Relaxed structures: Hf3VSe8

Biaxial strain was applied to a sheet of Hf3VSe8 in its plane. Positive strain is tensile. Only the atoms relaxed in the strained cells.

A sheet of Hf3VSe8, -1.6% biaxial strain in its plane, relaxed in PBEsol (VASP) (doubtful):
12
Lattice="7.0757 0 0 -3.5378 6.1277 0 0 0 16.2614" pbc="T T F"
Se 0 1.026 6.475
Se 3.538 1.119 6.542
Se -1.849 4.044 6.542
Se 1.849 4.044 6.542
Hf 1.769 0.005 8.131
Hf 5.307 0.005 8.131
Hf 0 3.069 8.131
V 3.538 3.069 8.131
Se 1.849 2.094 9.72
Se 5.226 2.094 9.72
Se 3.538 5.019 9.72
Se 0 5.111 9.786

A sheet of Hf3VSe8, -0.8% biaxial strain in its plane, relaxed in PBEsol (VASP) (doubtful):
12
Lattice="7.1332 0 0 -3.5666 6.1776 0 0 0 16.2614" pbc="T T F"
Se 0 1.035 6.488
Se 3.567 1.129 6.554
Se -1.865 4.076 6.554
Se 1.865 4.076 6.554
Hf 1.783 0.005 8.131
Hf 5.35 0.005 8.131
Hf 0 3.094 8.131
V 3.567 3.094 8.131
Se 1.865 2.111 9.707
Se 5.268 2.111 9.707
Se 3.567 5.059 9.707
Se 0 5.153 9.773

A sheet of Hf3VSe8, +0.8% biaxial strain in its plane, relaxed in PBEsol (VASP) (doubtful):
12
Lattice="7.2483 0 0 -3.6241 6.2772 0 0 0 16.2614" pbc="T T F"
Se 0 1.051 6.515
Se 3.624 1.148 6.58
Se -1.896 4.142 6.58
Se 1.896 4.142 6.58
Hf 1.812 0.005 8.131
Hf 5.436 0.005 8.131
Hf 0 3.144 8.131
V 3.624 3.144 8.131
Se 1.896 2.146 9.682
Se 5.353 2.146 9.682
Se 3.624 5.14 9.682
Se 0 5.236 9.747

A sheet of Hf3VSe8, +1.6% biaxial strain in its plane, relaxed in PBEsol (VASP) (doubtful):
12
Lattice="7.3058 0 0 -3.6529 6.327 0 0 0 16.2614" pbc="T T F"
Se 0 1.06 6.529
Se 3.653 1.157 6.593
Se -1.911 4.174 6.593
Se 1.911 4.174 6.593
Hf 1.826 0.005 8.131
Hf 5.479 0.005 8.131
Hf 0 3.169 8.131
V 3.653 3.169 8.131
Se 1.911 2.163 9.669
Se 5.395 2.163 9.669
Se 3.653 5.18 9.669
Se 0 5.278 9.733
